Relaxed structures: C16H6S6

Hydrostatic pressure was applied to C16H6S6. The atoms and the lattice relaxed at each pressure.

C16H6S6 (C2/c), relaxed in r2SCAN+D3(BJ):
{"group": "C2/c", "cell": {"a": 33.446, "b": 3.869, "c": 11.07, "beta": 101.0}, "sites": [["C", "8f", 0.0354, 0.1601, 0.4055], ["C", "8f", 0.0514, 0.3013, 0.5176], ["C", "8f", 0.0943, 0.314, 0.5366], ["C", "8f", 0.1105, 0.1825, 0.4383], ["C", "8f", 0.1534, 0.2011, 0.4609], ["C", "8f", 0.1693, 0.3458, 0.576], ["C", "8f", 0.212, 0.375, 0.6013], ["C", "8f", 0.229, 0.253, 0.5052], ["H", "8f", 0.0037, 0.1153, 0.3673], ["H", "8f", 0.0333, 0.3927, 0.5819], ["H", "8f", 0.2296, 0.486, 0.6843], ["S", "8f", 0.072, 0.0426, 0.3226], ["S", "8f", 0.1316, 0.4569, 0.657], ["S", "8f", 0.192, 0.0964, 0.3843]]}

C16H6S6 (C2/c), relaxed in rVV10:
{"group": "C2/c", "cell": {"a": 33.585, "b": 3.867, "c": 11.027, "beta": 101.01}, "sites": [["C", "8f", 0.0349, 0.1616, 0.4054], ["C", "8f", 0.051, 0.3023, 0.5186], ["C", "8f", 0.094, 0.3135, 0.5379], ["C", "8f", 0.1102, 0.1812, 0.439], ["C", "8f", 0.1532, 0.1987, 0.4617], ["C", "8f", 0.1692, 0.344, 0.5775], ["C", "8f", 0.212, 0.3741, 0.6027], ["C", "8f", 0.229, 0.2524, 0.5056], ["H", "8f", 0.0031, 0.1174, 0.3667], ["H", "8f", 0.0329, 0.3947, 0.5838], ["H", "8f", 0.2296, 0.4865, 0.6866], ["S", "8f", 0.0716, 0.0414, 0.3211], ["S", "8f", 0.1315, 0.4567, 0.6601], ["S", "8f", 0.1917, 0.0927, 0.3832]]}

C16H6S6 (C2/c), relaxed in r2SCAN+D4:
{"group": "C2/c", "cell": {"a": 33.467, "b": 3.882, "c": 11.101, "beta": 101.0}, "sites": [["C", "8f", 0.0357, 0.1602, 0.4055], ["C", "8f", 0.0516, 0.301, 0.5172], ["C", "8f", 0.0945, 0.3142, 0.5362], ["C", "8f", 0.1107, 0.1836, 0.4383], ["C", "8f", 0.1535, 0.2024, 0.4608], ["C", "8f", 0.1694, 0.3463, 0.5754], ["C", "8f", 0.212, 0.3751, 0.6008], ["C", "8f", 0.229, 0.2534, 0.5051], ["H", "8f", 0.004, 0.1152, 0.3673], ["H", "8f", 0.0335, 0.3919, 0.5813], ["H", "8f", 0.2296, 0.4855, 0.6836], ["S", "8f", 0.0723, 0.0437, 0.3229], ["S", "8f", 0.1317, 0.4567, 0.6561], ["S", "8f", 0.1921, 0.0978, 0.3845]]}

C16H6S6 (C2/c), relaxed in HSE06+D3(BJ):
{"group": "C2/c", "cell": {"a": 33.421, "b": 3.868, "c": 11.066, "beta": 101.05}, "sites": [["C", "8f", 0.0358, 0.1607, 0.4059], ["C", "8f", 0.0517, 0.3009, 0.5177], ["C", "8f", 0.0946, 0.3139, 0.5369], ["C", "8f", 0.1106, 0.1835, 0.4388], ["C", "8f", 0.1536, 0.2021, 0.4613], ["C", "8f", 0.1694, 0.3457, 0.576], ["C", "8f", 0.2122, 0.3747, 0.6011], ["C", "8f", 0.2289, 0.2533, 0.5051], ["H", "8f", 0.0041, 0.1164, 0.3677], ["H", "8f", 0.0335, 0.3915, 0.5821], ["H", "8f", 0.2298, 0.485, 0.6841], ["S", "8f", 0.0723, 0.0443, 0.3232], ["S", "8f", 0.1319, 0.4558, 0.6569], ["S", "8f", 0.192, 0.0982, 0.3848]]}

C16H6S6 (C2/c), at 0.5 GPa, relaxed in r2SCAN+D3(BJ):
{"group": "C2/c", "cell": {"a": 33.296, "b": 3.804, "c": 10.936, "beta": 101.06}, "sites": [["C", "8f", 0.0346, 0.1604, 0.4043], ["C", "8f", 0.0507, 0.303, 0.5179], ["C", "8f", 0.0938, 0.3145, 0.5372], ["C", "8f", 0.11, 0.1806, 0.4377], ["C", "8f", 0.1531, 0.1987, 0.4607], ["C", "8f", 0.1691, 0.3453, 0.5773], ["C", "8f", 0.2119, 0.3754, 0.6029], ["C", "8f", 0.2289, 0.2523, 0.5055], ["H", "8f", 0.0027, 0.1156, 0.3655], ["H", "8f", 0.0325, 0.3963, 0.5829], ["H", "8f", 0.2296, 0.4886, 0.6869], ["S", "8f", 0.0713, 0.0403, 0.3204], ["S", "8f", 0.1312, 0.4582, 0.6592], ["S", "8f", 0.1918, 0.0929, 0.3831]]}

C16H6S6 (C2/c), at 0.5 GPa, relaxed in rVV10:
{"group": "C2/c", "cell": {"a": 33.453, "b": 3.807, "c": 10.927, "beta": 101.1}, "sites": [["C", "8f", 0.0341, 0.1614, 0.4038], ["C", "8f", 0.0504, 0.3035, 0.5182], ["C", "8f", 0.0935, 0.3137, 0.5379], ["C", "8f", 0.1098, 0.1794, 0.4381], ["C", "8f", 0.1529, 0.1965, 0.4613], ["C", "8f", 0.169, 0.3435, 0.5783], ["C", "8f", 0.2119, 0.3743, 0.6039], ["C", "8f", 0.229, 0.2517, 0.5057], ["H", "8f", 0.0022, 0.1173, 0.3647], ["H", "8f", 0.0322, 0.3974, 0.584], ["H", "8f", 0.2297, 0.4885, 0.6886], ["S", "8f", 0.0709, 0.0391, 0.3189], ["S", "8f", 0.1311, 0.4579, 0.6614], ["S", "8f", 0.1916, 0.0897, 0.3821]]}

C16H6S6 (C2/c), at 0.5 GPa, relaxed in r2SCAN+D4:
{"group": "C2/c", "cell": {"a": 33.316, "b": 3.812, "c": 10.962, "beta": 101.07}, "sites": [["C", "8f", 0.0348, 0.1604, 0.4041], ["C", "8f", 0.0509, 0.3029, 0.5174], ["C", "8f", 0.0939, 0.3149, 0.5367], ["C", "8f", 0.1101, 0.1818, 0.4376], ["C", "8f", 0.1532, 0.2, 0.4605], ["C", "8f", 0.1691, 0.3459, 0.5768], ["C", "8f", 0.2119, 0.3755, 0.6024], ["C", "8f", 0.229, 0.2526, 0.5053], ["H", "8f", 0.003, 0.1153, 0.3655], ["H", "8f", 0.0327, 0.3957, 0.5823], ["H", "8f", 0.2296, 0.488, 0.6863], ["S", "8f", 0.0715, 0.0412, 0.3206], ["S", "8f", 0.1313, 0.4583, 0.6583], ["S", "8f", 0.1919, 0.0942, 0.3833]]}

C16H6S6 (C2/c), at 0.5 GPa, relaxed in HSE06+D3(BJ):
{"group": "C2/c", "cell": {"a": 33.27, "b": 3.796, "c": 10.925, "beta": 101.1}, "sites": [["C", "8f", 0.0349, 0.1608, 0.4047], ["C", "8f", 0.0509, 0.3027, 0.518], ["C", "8f", 0.0941, 0.3145, 0.5375], ["C", "8f", 0.1101, 0.1815, 0.4381], ["C", "8f", 0.1533, 0.1995, 0.4611], ["C", "8f", 0.1692, 0.3454, 0.5774], ["C", "8f", 0.2121, 0.3752, 0.6028], ["C", "8f", 0.2289, 0.2526, 0.5054], ["H", "8f", 0.003, 0.1165, 0.3659], ["H", "8f", 0.0328, 0.3956, 0.5832], ["H", "8f", 0.2299, 0.4879, 0.6869], ["S", "8f", 0.0715, 0.0415, 0.321], ["S", "8f", 0.1315, 0.4576, 0.6592], ["S", "8f", 0.1918, 0.0942, 0.3836]]}

C16H6S6 (C2/c), at 1 GPa, relaxed in r2SCAN+D3(BJ):
{"group": "C2/c", "cell": {"a": 33.192, "b": 3.75, "c": 10.84, "beta": 101.11}, "sites": [["C", "8f", 0.034, 0.1605, 0.4033], ["C", "8f", 0.0502, 0.3043, 0.518], ["C", "8f", 0.0934, 0.3148, 0.5376], ["C", "8f", 0.1096, 0.179, 0.4373], ["C", "8f", 0.1529, 0.1965, 0.4606], ["C", "8f", 0.1689, 0.3447, 0.5784], ["C", "8f", 0.2119, 0.3755, 0.6042], ["C", "8f", 0.2289, 0.2516, 0.5057], ["H", "8f", 0.0021, 0.1155, 0.3642], ["H", "8f", 0.032, 0.3991, 0.5837], ["H", "8f", 0.2297, 0.4903, 0.689], ["S", "8f", 0.0708, 0.0383, 0.3188], ["S", "8f", 0.131, 0.4591, 0.6609], ["S", "8f", 0.1917, 0.0898, 0.3823]]}

C16H6S6 (C2/c), at 1 GPa, relaxed in rVV10:
{"group": "C2/c", "cell": {"a": 33.354, "b": 3.759, "c": 10.84, "beta": 101.13}, "sites": [["C", "8f", 0.0336, 0.1616, 0.4032], ["C", "8f", 0.05, 0.305, 0.5186], ["C", "8f", 0.0932, 0.3145, 0.5384], ["C", "8f", 0.1095, 0.1781, 0.4379], ["C", "8f", 0.1527, 0.1947, 0.4613], ["C", "8f", 0.1689, 0.3434, 0.5793], ["C", "8f", 0.2119, 0.3748, 0.6051], ["C", "8f", 0.2289, 0.2512, 0.5059], ["H", "8f", 0.0016, 0.1172, 0.3638], ["H", "8f", 0.0318, 0.4004, 0.5848], ["H", "8f", 0.2297, 0.4907, 0.6904], ["S", "8f", 0.0705, 0.0372, 0.3177], ["S", "8f", 0.1309, 0.4595, 0.663], ["S", "8f", 0.1915, 0.0869, 0.3815]]}

C16H6S6 (C2/c), at 1 GPa, relaxed in r2SCAN+D4:
{"group": "C2/c", "cell": {"a": 33.204, "b": 3.758, "c": 10.86, "beta": 101.12}, "sites": [["C", "8f", 0.0342, 0.1604, 0.9031], ["C", "8f", 0.0504, 0.3041, 0.0175], ["C", "8f", 0.0935, 0.3152, 0.0371], ["C", "8f", 0.1098, 0.18, 0.9371], ["C", "8f", 0.153, 0.1977, 0.9604], ["C", "8f", 0.169, 0.3453, 0.0778], ["C", "8f", 0.2119, 0.3757, 0.1037], ["C", "8f", 0.2289, 0.2519, 0.0055], ["H", "8f", 0.0023, 0.1153, 0.864], ["H", "8f", 0.0322, 0.3986, 0.083], ["H", "8f", 0.2297, 0.4899, 0.1884], ["S", "8f", 0.071, 0.039, 0.8188], ["S", "8f", 0.1311, 0.4594, 0.16], ["S", "8f", 0.1917, 0.091, 0.8824]]}

C16H6S6 (C2/c), at 1 GPa, relaxed in HSE06+D3(BJ):
{"group": "C2/c", "cell": {"a": 33.157, "b": 3.741, "c": 10.818, "beta": 101.14}, "sites": [["C", "8f", 0.0343, 0.1607, 0.4036], ["C", "8f", 0.0504, 0.3044, 0.5181], ["C", "8f", 0.0937, 0.3154, 0.5379], ["C", "8f", 0.1097, 0.1801, 0.4376], ["C", "8f", 0.1531, 0.1977, 0.461], ["C", "8f", 0.169, 0.3454, 0.5785], ["C", "8f", 0.2121, 0.3758, 0.6041], ["C", "8f", 0.2288, 0.252, 0.5056], ["H", "8f", 0.0023, 0.1162, 0.3645], ["H", "8f", 0.0322, 0.3989, 0.5839], ["H", "8f", 0.2299, 0.4902, 0.689], ["S", "8f", 0.071, 0.0391, 0.3192], ["S", "8f", 0.1312, 0.4595, 0.6609], ["S", "8f", 0.1917, 0.0913, 0.3826]]}

C16H6S6 (C2/c), at 1.5 GPa, relaxed in r2SCAN+D3(BJ):
{"group": "C2/c", "cell": {"a": 33.103, "b": 3.704, "c": 10.765, "beta": 101.16}, "sites": [["C", "8f", 0.0336, 0.1604, 0.4023], ["C", "8f", 0.0498, 0.3055, 0.5179], ["C", "8f", 0.0931, 0.3154, 0.5378], ["C", "8f", 0.1094, 0.1778, 0.4368], ["C", "8f", 0.1527, 0.195, 0.4604], ["C", "8f", 0.1688, 0.3447, 0.5791], ["C", "8f", 0.2119, 0.3759, 0.6052], ["C", "8f", 0.2289, 0.2512, 0.5058], ["H", "8f", 0.0015, 0.1151, 0.3629], ["H", "8f", 0.0316, 0.4016, 0.5839], ["H", "8f", 0.2298, 0.4922, 0.6905], ["S", "8f", 0.0703, 0.0362, 0.3173], ["S", "8f", 0.1308, 0.4606, 0.662], ["S", "8f", 0.1916, 0.0874, 0.3816]]}

C16H6S6 (C2/c), at 1.5 GPa, relaxed in rVV10:
{"group": "C2/c", "cell": {"a": 33.269, "b": 3.718, "c": 10.771, "beta": 101.17}, "sites": [["C", "8f", 0.0332, 0.1615, 0.4024], ["C", "8f", 0.0496, 0.3062, 0.5186], ["C", "8f", 0.0929, 0.3149, 0.5386], ["C", "8f", 0.1092, 0.1768, 0.4375], ["C", "8f", 0.1526, 0.193, 0.4612], ["C", "8f", 0.1688, 0.3433, 0.58], ["C", "8f", 0.2119, 0.3752, 0.606], ["C", "8f", 0.2289, 0.2507, 0.5061], ["H", "8f", 0.0011, 0.1167, 0.3628], ["H", "8f", 0.0314, 0.4029, 0.5852], ["H", "8f", 0.2298, 0.4925, 0.6918], ["S", "8f", 0.0701, 0.0351, 0.3166], ["S", "8f", 0.1308, 0.4609, 0.664], ["S", "8f", 0.1914, 0.0843, 0.381]]}

C16H6S6 (C2/c), at 1.5 GPa, relaxed in r2SCAN+D4:
{"group": "C2/c", "cell": {"a": 33.111, "b": 3.713, "c": 10.776, "beta": 101.16}, "sites": [["C", "8f", 0.0337, 0.1603, 0.9023], ["C", "8f", 0.05, 0.3054, 0.0176], ["C", "8f", 0.0932, 0.3157, 0.0375], ["C", "8f", 0.1095, 0.1786, 0.9367], ["C", "8f", 0.1528, 0.1959, 0.9603], ["C", "8f", 0.1689, 0.3451, 0.0787], ["C", "8f", 0.2119, 0.376, 0.1048], ["C", "8f", 0.2289, 0.2514, 0.0057], ["H", "8f", 0.0017, 0.1149, 0.8629], ["H", "8f", 0.0317, 0.4013, 0.0835], ["H", "8f", 0.2298, 0.4919, 0.1901], ["S", "8f", 0.0705, 0.0368, 0.8175], ["S", "8f", 0.1309, 0.4607, 0.1614], ["S", "8f", 0.1916, 0.0883, 0.8817]]}

C16H6S6 (C2/c), at 1.5 GPa, relaxed in HSE06+D3(BJ):
{"group": "C2/c", "cell": {"a": 33.06, "b": 3.695, "c": 10.733, "beta": 101.19}, "sites": [["C", "8f", 0.0338, 0.1604, 0.4025], ["C", "8f", 0.0499, 0.3056, 0.5179], ["C", "8f", 0.0933, 0.3161, 0.538], ["C", "8f", 0.1094, 0.1788, 0.437], ["C", "8f", 0.1529, 0.196, 0.4607], ["C", "8f", 0.1689, 0.3454, 0.5792], ["C", "8f", 0.212, 0.3763, 0.6051], ["C", "8f", 0.2288, 0.2515, 0.5057], ["H", "8f", 0.0017, 0.1155, 0.3631], ["H", "8f", 0.0317, 0.4017, 0.5841], ["H", "8f", 0.23, 0.4922, 0.6907], ["S", "8f", 0.0705, 0.0368, 0.3176], ["S", "8f", 0.131, 0.4611, 0.6621], ["S", "8f", 0.1916, 0.0886, 0.3818]]}

C16H6S6 (C2/c), at 2 GPa, relaxed in r2SCAN+D3(BJ):
{"group": "C2/c", "cell": {"a": 33.024, "b": 3.667, "c": 10.696, "beta": 101.19}, "sites": [["C", "8f", 0.0332, 0.1603, 0.9017], ["C", "8f", 0.0495, 0.3065, 0.018], ["C", "8f", 0.0929, 0.3158, 0.0381], ["C", "8f", 0.1091, 0.1766, 0.9365], ["C", "8f", 0.1526, 0.1934, 0.9604], ["C", "8f", 0.1687, 0.3444, 0.0798], ["C", "8f", 0.2119, 0.3762, 0.1061], ["C", "8f", 0.2289, 0.2507, 0.006], ["H", "8f", 0.001, 0.1148, 0.862], ["H", "8f", 0.0312, 0.4038, 0.0845], ["H", "8f", 0.2298, 0.4937, 0.1919], ["S", "8f", 0.07, 0.0346, 0.8162], ["S", "8f", 0.1306, 0.4616, 0.1632], ["S", "8f", 0.1915, 0.0852, 0.881]]}

C16H6S6 (C2/c), at 2 GPa, relaxed in rVV10:
{"group": "C2/c", "cell": {"a": 33.194, "b": 3.683, "c": 10.71, "beta": 101.2}, "sites": [["C", "8f", 0.0329, 0.1613, 0.4018], ["C", "8f", 0.0493, 0.3071, 0.5186], ["C", "8f", 0.0927, 0.3154, 0.5388], ["C", "8f", 0.109, 0.1758, 0.4372], ["C", "8f", 0.1525, 0.1918, 0.4611], ["C", "8f", 0.1687, 0.3433, 0.5806], ["C", "8f", 0.2119, 0.3756, 0.6068], ["C", "8f", 0.2289, 0.2503, 0.5062], ["H", "8f", 0.0007, 0.1162, 0.3619], ["H", "8f", 0.0311, 0.4048, 0.5856], ["H", "8f", 0.2298, 0.4942, 0.693], ["S", "8f", 0.0698, 0.0335, 0.3155], ["S", "8f", 0.1306, 0.4621, 0.665], ["S", "8f", 0.1913, 0.0823, 0.3804]]}

C16H6S6 (C2/c), at 2 GPa, relaxed in r2SCAN+D4:
{"group": "C2/c", "cell": {"a": 33.03, "b": 3.675, "c": 10.705, "beta": 101.19}, "sites": [["C", "8f", 0.0333, 0.1601, 0.9016], ["C", "8f", 0.0496, 0.3064, 0.0177], ["C", "8f", 0.093, 0.3161, 0.0378], ["C", "8f", 0.1092, 0.1773, 0.9365], ["C", "8f", 0.1527, 0.1943, 0.9603], ["C", "8f", 0.1688, 0.345, 0.0794], ["C", "8f", 0.2119, 0.3764, 0.1058], ["C", "8f", 0.2289, 0.2509, 0.0059], ["H", "8f", 0.0012, 0.1145, 0.862], ["H", "8f", 0.0314, 0.4036, 0.0841], ["H", "8f", 0.2298, 0.4936, 0.1915], ["S", "8f", 0.0702, 0.0349, 0.8164], ["S", "8f", 0.1307, 0.4619, 0.1626], ["S", "8f", 0.1915, 0.0859, 0.8812]]}

C16H6S6 (C2/c), at 2 GPa, relaxed in HSE06+D3(BJ):
{"group": "C2/c", "cell": {"a": 32.977, "b": 3.656, "c": 10.658, "beta": 101.21}, "sites": [["C", "8f", 0.0334, 0.1602, 0.4019], ["C", "8f", 0.0496, 0.3067, 0.5181], ["C", "8f", 0.0931, 0.3165, 0.5384], ["C", "8f", 0.1092, 0.1775, 0.4367], ["C", "8f", 0.1527, 0.1944, 0.4607], ["C", "8f", 0.1687, 0.3453, 0.58], ["C", "8f", 0.212, 0.3768, 0.6061], ["C", "8f", 0.2288, 0.2511, 0.5059], ["H", "8f", 0.0012, 0.1151, 0.3622], ["H", "8f", 0.0313, 0.404, 0.5847], ["H", "8f", 0.23, 0.4941, 0.6922], ["S", "8f", 0.0702, 0.0348, 0.3165], ["S", "8f", 0.1308, 0.4623, 0.6634], ["S", "8f", 0.1915, 0.0862, 0.3812]]}
